Relaxed structures: Mg15Si

One point defect at a time was put into Mg15Si: Mg vacancy (site 3 of 5); Mg vacancy (site 4 of 5); Mg vacancy (site 5 of 5). The perfect cell has 48 atoms. Its lattice was held, and the atoms relaxed.

Mg15Si (P-6m2), relaxed in r2SCAN:
{"group": "P-6m2", "cell": {"a": 6.28, "c": 10.197}, "sites": [["Mg", "1a", 0, 0, 0], ["Mg", "2i", "2/3", "1/3", 0.2475], ["Mg", "3j", 0.0038, 0.5019, 0], ["Mg", "3k", 0.5024, 0.0048, 0.5], ["Mg", "6n", 0.1649, 0.3297, 0.2578], ["Si", "1b", 0, 0, 0.5]]}

Mg15Si (P-6m2), relaxed in PBEsol:
{"group": "P-6m2", "cell": {"a": 6.275, "c": 10.174}, "sites": [["Mg", "1a", 0, 0, 0], ["Mg", "2i", "2/3", "1/3", 0.2477], ["Mg", "3j", 0.0035, 0.5018, 0], ["Mg", "3k", 0.5024, 0.0048, 0.5], ["Mg", "6n", 0.1647, 0.3294, 0.2581], ["Si", "1b", 0, 0, 0.5]]}

A neutral Mg vacancy (site 3 of 5) in Mg15Si (P-6m2), 48-atom cell, relaxed in r2SCAN:
{"group": "Amm2", "cell": {"a": 10.197, "b": 18.841, "c": 10.878}, "sites": [["Mg", "2a", 0, 0, 0.334], ["Mg", "2b", 0.5, 0, 0.836], ["Mg", "4c", 0.243, 0, 0.9963], ["Mg", "4c", 0.2579, 0, 0.4983], ["Mg", "4d", 0, 0.0814, 0.5873], ["Mg", "4d", 0, 0.084, 0.0847], ["Mg", "4d", 0, 0.1638, 0.8349], ["Mg", "4d", 0, 0.1672, 0.3325], ["Mg", "4d", 0, 0.2495, 0.0851], ["Mg", "4e", 0.5, 0.0814, 0.0817], ["Mg", "4e", 0.5, 0.0849, 0.5824], ["Mg", "4e", 0.5, 0.1662, 0.3351], ["Mg", "4e", 0.5, 0.2495, 0.5807], ["Mg", "8f", 0.2476, 0.1666, 0.5], ["Mg", "8f", 0.2573, 0.0837, 0.7511], ["Mg", "8f", 0.2573, 0.1662, 0.9979], ["Mg", "8f", 0.2575, 0.0823, 0.2502], ["Mg", "8f", 0.258, 0.2487, 0.7509], ["Si", "2b", 0.5, 0, 0.3345], ["Si", "4e", 0.5, 0.1658, 0.8331]]}

A neutral Mg vacancy (site 3 of 5) in Mg15Si (P-6m2), 48-atom cell, relaxed in PBEsol:
{"group": "Amm2", "cell": {"a": 10.174, "b": 18.826, "c": 10.869}, "sites": [["Mg", "2a", 0, 0, 0.3343], ["Mg", "2b", 0.5, 0, 0.8359], ["Mg", "4c", 0.2424, 0, 0.9959], ["Mg", "4c", 0.2583, 0, 0.4979], ["Mg", "4d", 0, 0.0813, 0.5877], ["Mg", "4d", 0, 0.084, 0.0847], ["Mg", "4d", 0, 0.1634, 0.835], ["Mg", "4d", 0, 0.1673, 0.3326], ["Mg", "4d", 0, 0.2496, 0.0852], ["Mg", "4e", 0.5, 0.0814, 0.0815], ["Mg", "4e", 0.5, 0.0849, 0.5828], ["Mg", "4e", 0.5, 0.1662, 0.3351], ["Mg", "4e", 0.5, 0.2495, 0.5808], ["Mg", "8f", 0.2477, 0.1666, 0.5], ["Mg", "8f", 0.2569, 0.0836, 0.7511], ["Mg", "8f", 0.2577, 0.1662, 0.9976], ["Mg", "8f", 0.2578, 0.0823, 0.2501], ["Mg", "8f", 0.2583, 0.2485, 0.751], ["Si", "2b", 0.5, 0, 0.334], ["Si", "4e", 0.5, 0.1655, 0.8333]]}

A neutral Mg vacancy (site 4 of 5) in Mg15Si (P-6m2), 48-atom cell, relaxed in r2SCAN:
{"group": "Amm2", "cell": {"a": 10.197, "b": 18.841, "c": 10.878}, "sites": [["Mg", "2a", 0, 0, 0.336], ["Mg", "2a", 0, 0, 0.8322], ["Mg", "4c", 0.2444, 0, 0.0015], ["Mg", "4c", 0.2559, 0, 0.5027], ["Mg", "4d", 0, 0.0829, 0.5882], ["Mg", "4d", 0, 0.0841, 0.0868], ["Mg", "4d", 0, 0.1658, 0.8334], ["Mg", "4d", 0, 0.166, 0.3327], ["Mg", "4d", 0, 0.2493, 0.0842], ["Mg", "4e", 0.5, 0.0817, 0.0565], ["Mg", "4e", 0.5, 0.0836, 0.5779], ["Mg", "4e", 0.5, 0.1663, 0.332], ["Mg", "4e", 0.5, 0.2484, 0.5805], ["Mg", "8f", 0.2475, 0.1655, 0.5015], ["Mg", "8f", 0.2548, 0.1677, 0.9998], ["Mg", "8f", 0.2558, 0.2493, 0.7511], ["Mg", "8f", 0.2625, 0.0816, 0.2499], ["Mg", "8f", 0.2727, 0.0833, 0.7583], ["Si", "2b", 0.5, 0, 0.339], ["Si", "4e", 0.5, 0.1752, 0.831]]}

A neutral Mg vacancy (site 4 of 5) in Mg15Si (P-6m2), 48-atom cell, relaxed in PBEsol:
{"group": "Amm2", "cell": {"a": 10.174, "b": 18.826, "c": 10.869}, "sites": [["Mg", "2a", 0, 0, 0.3361], ["Mg", "2a", 0, 0, 0.8323], ["Mg", "4c", 0.2443, 0, 0.0017], ["Mg", "4c", 0.2555, 0, 0.5029], ["Mg", "4d", 0, 0.0828, 0.5887], ["Mg", "4d", 0, 0.0842, 0.0869], ["Mg", "4d", 0, 0.1657, 0.8335], ["Mg", "4d", 0, 0.166, 0.3328], ["Mg", "4d", 0, 0.2494, 0.0845], ["Mg", "4e", 0.5, 0.0815, 0.0529], ["Mg", "4e", 0.5, 0.0834, 0.5769], ["Mg", "4e", 0.5, 0.1659, 0.3315], ["Mg", "4e", 0.5, 0.2484, 0.5801], ["Mg", "8f", 0.2477, 0.1653, 0.5018], ["Mg", "8f", 0.2545, 0.168, 0], ["Mg", "8f", 0.256, 0.2494, 0.7513], ["Mg", "8f", 0.2632, 0.0814, 0.2497], ["Mg", "8f", 0.2756, 0.0832, 0.7593], ["Si", "2b", 0.5, 0, 0.3397], ["Si", "4e", 0.5, 0.1761, 0.8313]]}

A neutral Mg vacancy (site 5 of 5) in Mg15Si (P-6m2), 48-atom cell, relaxed in r2SCAN:
47
Lattice="0 0 10.1968 0 10.8779 0 -9.4205 -5.4389 0" pbc="T T T"
Mg -4.699 2.725 0.008
Mg -1.598 2.723 0.008
Mg -6.275 5.463 0.012
Mg -3.16 5.451 0.026
Mg -0.017 5.461 0.008
Mg -4.729 8.142 0.012
Mg -1.57 8.146 0.008
Mg -3.153 -1.801 2.506
Mg -6.297 3.631 2.506
Mg -0.024 3.64 2.527
Mg -6.275 -1.806 2.628
Mg -7.86 0.906 2.632
Mg -4.741 0.902 2.618
Mg -1.574 0.915 2.632
Mg -7.854 6.337 2.628
Mg -0.012 9.093 2.618
Mg -3.212 3.727 2.678
Mg -1.693 6.357 2.678
Mg -6.124 5.414 5.004
Mg -4.61 8.035 5.004
Mg -7.844 -2.723 5.076
Mg -3.185 -0.057 5.097
Mg -9.416 -0.023 5.105
Si -6.293 0.025 5.101
Si -0.028 -0.001 5.101
Mg -4.74 2.694 5.113
Mg -1.547 2.727 5.105
Mg -7.824 2.787 5.097
Mg -1.563 8.196 5.113
Si -3.085 5.407 5.208
Mg -6.249 -1.796 7.517
Mg -7.849 6.31 7.517
Mg -7.829 0.9 7.563
Mg -4.726 0.903 7.59
Mg -1.553 0.891 7.563
Mg -3.132 3.642 7.58
Mg -4.688 6.333 7.584
Mg -1.58 6.33 7.58
Mg -0.005 9.08 7.59
Mg -9.393 -1.829 7.67
Mg -6.277 3.636 7.665
Mg -3.147 9.057 7.665
Mg -9.42 -5.427 10.193
Mg -7.832 -2.73 10.187
Mg -6.29 -0.007 10.193
Mg -3.141 0.023 10.191
Mg -7.871 2.709 10.191

A neutral Mg vacancy (site 5 of 5) in Mg15Si (P-6m2), 48-atom cell, relaxed in PBEsol:
47
Lattice="0 0 10.1742 0 10.8692 0 -9.413 -5.4346 0" pbc="T T T"
Mg -4.696 2.722 0.008
Mg -1.598 2.722 0.011
Mg -3.159 5.447 0.034
Mg -6.269 5.462 0.015
Mg -0.019 5.458 0.011
Mg -4.727 8.133 0.015
Mg -1.568 8.14 0.008
Mg -3.152 -1.802 2.5
Mg -6.291 3.631 2.5
Mg -0.025 3.637 2.524
Mg -6.27 -1.806 2.623
Mg -7.855 0.906 2.628
Mg -4.74 0.901 2.616
Mg -1.574 0.915 2.628
Mg -7.846 6.333 2.623
Mg -0.012 9.089 2.616
Mg -3.217 3.736 2.68
Mg -1.707 6.352 2.68
Mg -6.109 5.41 4.984
Mg -4.602 8.02 4.984
Mg -7.836 -2.722 5.064
Mg -3.181 -0.059 5.085
Mg -9.408 -0.023 5.094
Si -6.295 0.024 5.086
Si -0.031 0.005 5.086
Mg -4.734 2.689 5.103
Mg -1.546 2.724 5.094
Mg -7.815 2.785 5.085
Mg -1.558 8.19 5.103
Si -3.074 5.398 5.203
Mg -6.242 -1.796 7.494
Mg -7.822 0.898 7.544
Mg -1.551 0.891 7.544
Mg -7.841 6.303 7.494
Mg -4.724 0.901 7.569
Mg -6.27 3.633 7.644
Mg -3.128 3.638 7.565
Mg -4.68 6.325 7.565
Mg -1.577 6.325 7.565
Mg -3.144 9.048 7.644
Mg -0.004 9.075 7.569
Mg -9.386 -1.827 7.65
Mg -7.828 -2.727 10.165
Mg -6.287 -0.006 10.17
Mg -3.14 0.023 10.168
Mg 0 0.013 10.17
Mg -7.865 2.708 10.168
